Relaxed structures: ZrV2

The amount of Ta in strained ZrV2 was varied, by putting it in place of one Zr atom in cells of 24 and 12 atoms. In each cell the atoms and the lattice normal to the strained plane relaxed.

ZrV2 (I41/amd), under +2.4% of biaxial strain in the (001) plane, relaxed in LAK (VASP) (doubtful: it relaxed to a cell whose proportions differ from the given one's by over 8%):
{"group": "I4_1/amd", "origin": 2, "cell": {"a": 5.253, "c": 7.62}, "sites": [["V", "8c", 0, 0, 0], ["Zr", "4b", 0, 0.25, 0.375]]}

ZrV2 (I41/amd), under +2.4% of biaxial strain in the (001) plane, relaxed in WC (SIESTA):
{"group": "I4_1/amd", "origin": 2, "cell": {"a": 5.253, "c": 7.045}, "sites": [["V", "8d", 0, 0, 0.5], ["Zr", "4a", 0, 0.25, 0.875]]}

Ta substituting for Zr in ZrV2 (I41/amd), under +2.4% of biaxial strain in the (001) plane, 12.5% Ta, relaxed in PBEsol (our DFT code):
{"group": "I-42m", "cell": {"a": 7.429, "c": 13.919}, "sites": [["Ta", "2b", 0, 0, 0.5], ["V", "8i", 0.1206, 0.1206, 0.3158], ["V", "8i", 0.1252, 0.1252, 0.8146], ["V", "16j", 0.12, 0.3691, 0.4385], ["Zr", "2a", 0, 0, 0], ["Zr", "4d", 0, 0.5, 0.25], ["Zr", "8i", 0.2487, 0.2487, 0.6247]]}

Ta substituting for Zr in ZrV2 (I41/amd), under +2.4% of biaxial strain in the (001) plane, 12.5% Ta, relaxed in WC (SIESTA):
{"group": "I-42m", "cell": {"a": 7.429, "c": 13.99}, "sites": [["Ta", "2b", 0, 0, 0.5], ["V", "8i", 0.1206, 0.1206, 0.3158], ["V", "8i", 0.1252, 0.1252, 0.8146], ["V", "16j", 0.12, 0.3692, 0.4384], ["Zr", "2a", 0, 0, 0], ["Zr", "4d", 0, 0.5, 0.25], ["Zr", "8i", 0.2487, 0.2487, 0.6247]]}

Ta substituting for Zr in ZrV2 (I41/amd), under +2.4% of biaxial strain in the (001) plane, 25% Ta, relaxed in PBEsol (our DFT code):
{"group": "P-4m2", "cell": {"a": 5.253, "c": 6.906}, "sites": [["Ta", "1a", 0, 0, 0], ["V", "4j", 0, 0.2435, 0.6337], ["V", "4k", 0.2466, 0.5, 0.8811], ["Zr", "1c", 0.5, 0.5, 0.5], ["Zr", "2g", 0, 0.5, 0.2499]]}

Ta substituting for Zr in ZrV2 (I41/amd), under +2.4% of biaxial strain in the (001) plane, 25% Ta, relaxed in LAK (VASP):
{"group": "P-4m2", "cell": {"a": 5.253, "c": 7.387}, "sites": [["Ta", "1a", 0, 0, 0], ["V", "4j", 0, 0.2417, 0.6361], ["V", "4k", 0.2386, 0.5, 0.8923], ["Zr", "1c", 0.5, 0.5, 0.5], ["Zr", "2g", 0, 0.5, 0.2518]]}

Ta substituting for Zr in ZrV2 (I41/amd), under +2.4% of biaxial strain in the (001) plane, 25% Ta, relaxed in WC (SIESTA):
{"group": "P-4m2", "cell": {"a": 5.253, "c": 6.938}, "sites": [["Ta", "1a", 0, 0, 0], ["V", "4j", 0, 0.2434, 0.6337], ["V", "4k", 0.2466, 0.5, 0.8811], ["Zr", "1c", 0.5, 0.5, 0.5], ["Zr", "2g", 0, 0.5, 0.2499]]}
